Tetragonal Co3Cu5 from first principles

This crystal was derived from Co3Pd5 (P4/mmm) by replacing Pd by Cu.

Structure relaxed by PBEsol in the program VASP. Also run on that structure: the hybrid HSE06 (our DFT code). Relaxed separately: the machine-learned potential MACE-MPA-0 and r2SCAN (our DFT code).

Computing times, on virtual CPUs of a shared AMD EPYC server
Method | k-points | One run
PBEsol (VASP) | 14×14×3 | not given
r2SCAN (our DFT code) | 14×14×3 | 71 s on 1 CPU
TASK (VASP) | 14×14×3 | not given
HSE06 (our DFT code) | 11×11×3 | 34 s on 12 CPUs
MACE-MPA-0 | n/a | under 1 s on 1 CPU
PBEsol+DMFT (w2dynamics) | 14×14×2 | not given
One run is the wall time to compute the 8-atom cell from scratch, at fixed geometry with those k-points, plus any analysis of its bands, orbitals and charges, which differs between methods. DMFT's k-points and times are for primitive cells, which can have fewer atoms, and one run covers its bands and all the iterations of its loop.

HSE06 tends to make a metal's bands too wide and its moments too large, so a GGA is often nearer to measurement. The density of states is a broadened average over interpolated bands, and can be 20% or more from the value at the Fermi level itself. The spins were started parallel, and another order may lie lower.

Property | PBEsol | HSE06 | MACE-MPA-0 | r2SCAN
Formation energy (eV/atom) | 0.141 | n/a | 0.144 | 0.117
Spin moment per atom (μB) | 0.59 | 0.75 | n/a | 0.67
Volume per atom (Å³) | 11.00 | n/a | 11.56 | 11.28
Bulk modulus (GPa) | n/a | n/a | 149 | n/a
Density of states at E_F (states/eV per atom) | 0.87 | 0.33 | n/a | 0.59
Highest phonon at Γ (cm⁻¹) | n/a | n/a | 234 | 269

It has no band gap in PBEsol, and the states at the Fermi level are mainly Co d. It has none in HSE06 either. Dynamical mean-field theory (PBEsol+DMFT in w2dynamics; U = 7.3 eV and J = 0.88 eV on Co d) describes the paramagnet at 600 K. Such results depend on U and J. The paramagnet is a metal whose quasiparticles are damped, so its mass enhancement is rough. It has a mass enhancement of 3.3 and unscreened d moments of up to 1.1 μB.

At 0 K, r2SCAN finds it unstable against strain. In PBEsol it is unstable against its elements.

{"space_group": "P4/mmm (No. 123)", "abc_angstrom": [2.445, 2.445, 14.723], "angles": [90, 90, 90], "sites": [["Co", "1a", 0, 0, 0], ["Co", "2h", 0.5, 0.5, 0.3753], ["Cu", "1b", 0, 0, 0.5], ["Cu", "2g", 0, 0, 0.2512], ["Cu", "2h", 0.5, 0.5, 0.1242]]}